Crystal record: In3AlPSb3 (Pmm2)

In3AlPSb3 was built from In3AlAsSb3 (Pmm2; itself made from InSb by substitution) by replacing As by P.

How was it computed?
We optimised the atoms and lattice with plane-wave PBE in VASP, keeping the symmetry. For comparison we relaxed it with the machine-learned potential PET-OMAD-S.

Computing times, on virtual CPUs of a shared server
Method | k-points | One run
PBE (VASP) | 8×8×3 | 5.6 min on 2 CPUs
PET-OMAD-S | n/a | under 1 s on 1 CPU
One run is the wall time to compute the 8-atom cell from scratch, at fixed geometry with those k-points, plus any analysis of its bands, orbitals and charges, which differs between methods.

The formation energy's elemental references include orthorhombic P.

Where are the atoms?
data_In3AlPSb3
_symmetry_space_group_name_H-M 'Pmm2'
_symmetry_Int_Tables_number 25
_cell_length_a 4.494
_cell_length_b 4.495
_cell_length_c 12.748
_cell_angle_alpha 90
_cell_angle_beta 90
_cell_angle_gamma 90
loop_
_atom_site_label
_atom_site_fract_x
_atom_site_fract_y
_atom_site_fract_z
Al1 0 0 0.4935
P1 0 0.5 0.1289
In1 0 0 0.0188
In2 0.5 0.5 0.7489
In3 0.5 0.5 0.2389
Sb1 0 0.5 0.6124
Sb2 0.5 0 0.375
Sb3 0.5 0 0.8836

Al has 4 Sb at 2.71 Å.

What does the calculation predict?
Property | PBE | PET-OMAD-S
Formation energy (eV/atom) | −0.131 | −0.092
Volume per atom (Å³) | 32.19 | 30.68
Bulk modulus (GPa) | n/a | 47

It has no band gap in PBE.

What is known of its stability?
At 0 K, PET-OMAD-S finds no imaginary vibration in a supercell of 32 atoms.